Relaxed structures: In3Ga3Se2Te4

Sheets with different numbers of layers were taken from layered In3Ga3Se2Te4, stacked as in the bulk. Each sheet stands free in vacuum, and its atoms and in-plane lattice relaxed.

In3Ga3Se2Te4 (Cm), relaxed in PBE+D3(BJ):
{"group": "Cm", "cell": {"a": 17.721, "b": 4.103, "c": 10.424, "beta": 101.04}, "sites": [["Ga", "2a", 0.1427, 0, 0.4231], ["Ga", "2a", 0.2469, 0, 0.2959], ["Ga", "2a", 0.2499, 0.5, 0.7041], ["In", "2a", 0.0669, 0.5, 0.0991], ["In", "2a", 0.3577, 0.5, 0.5662], ["In", "2a", 0.4312, 0, 0.9136], ["Se", "2a", 0.0586, 0.5, 0.353], ["Se", "2a", 0.3336, 0.5, 0.3074], ["Te", "2a", 0.151, 0, 0.6817], ["Te", "2a", 0.1693, 0, 0.0501], ["Te", "2a", 0.3263, 0.5, 0.9502], ["Te", "2a", 0.4657, 0, 0.6555]]}

A sheet of In3Ga3Se2Te4 (Cm), 1 layer, relaxed in r2SCAN+D3(BJ):
12
Lattice="12.3367 -0.0184 0 -0.672 4.0344 0 0 0 18.4485" pbc="T T F"
Se 5.093 2.921 6.546
Te 1.991 0.332 6.942
Te 9.226 1.537 7.177
Ga 4.496 0.749 7.687
In 7.197 3.272 8.092
In 1.018 2.243 8.794
In 10.739 1.789 9.599
Ga 4.404 0.734 10.126
Ga 7.121 3.259 10.683
Se 2.754 2.532 10.794
Te 9.637 3.678 11.404
Te 6.311 1.051 11.94

A sheet of In3Ga3Se2Te4 (Cm), 1 layer, relaxed in PBE+D3(BJ):
12
Lattice="12.3518 -0.0207 0 -0.6736 4.0439 0 0 0 18.4485" pbc="T T F"
Se 5.102 2.928 6.499
Te 1.984 0.33 6.918
Te 9.243 1.54 7.168
Ga 4.504 0.75 7.667
In 7.195 3.277 8.088
In 1.023 2.248 8.795
In 10.747 1.79 9.606
Ga 4.421 0.736 10.125
Ga 7.126 3.265 10.694
Se 2.756 2.537 10.815
Te 9.652 3.686 11.433
Te 6.317 1.052 11.975

A sheet of In3Ga3Se2Te4 (Cm), 2 layers, relaxed in r2SCAN+D3(BJ):
24
Lattice="12.3794 -0.0122 0 -0.6723 4.0362 0 0 0 25.9116" pbc="T T F"
Se 5.081 2.92 6.472
Te 1.994 0.332 6.869
Te 9.242 1.539 7.028
Ga 4.492 0.748 7.622
In 7.222 3.277 7.964
In 1.023 2.244 8.721
In 10.768 1.793 9.439
Ga 4.394 0.732 10.062
Ga 7.149 3.265 10.552
Se 2.741 2.531 10.743
Te 9.672 3.685 11.238
Te 6.352 1.058 11.816
Se 0.649 0.108 14.084
Te 9.231 1.537 14.559
Te 4.096 2.756 14.749
Ga 11.759 1.959 15.233
In 2.737 0.456 15.652
In 8.252 3.449 16.406
In 5.62 3.01 17.164
Ga 11.671 1.944 17.678
Ga 2.671 0.445 18.243
Se 10.027 3.744 18.364
Te 5.187 0.864 18.966
Te 1.191 2.272 19.499

A sheet of In3Ga3Se2Te4 (Cm), 2 layers, relaxed in PBE+D3(BJ):
24
Lattice="12.4148 -0.0122 0 -0.6742 4.0476 0 0 0 25.9116" pbc="T T F"
Se 5.103 2.93 6.568
Te 2.006 0.334 6.979
Te 9.282 1.546 7.127
Ga 4.517 0.752 7.746
In 7.249 3.287 8.079
In 1.042 2.254 8.853
In 10.805 1.8 9.549
Ga 4.42 0.736 10.206
Ga 7.177 3.275 10.682
Se 2.749 2.538 10.907
Te 9.716 3.698 11.366
Te 6.389 1.064 11.977
Se 0.649 0.108 13.902
Te 9.237 1.539 14.43
Te 4.095 2.762 14.613
Ga 11.791 1.964 15.08
In 2.719 0.453 15.519
In 8.266 3.457 16.298
In 5.615 3.015 17.04
Ga 11.71 1.95 17.546
Ga 2.665 0.444 18.126
Se 10.056 3.755 18.261
Te 5.191 0.865 18.864
Te 1.183 2.277 19.405
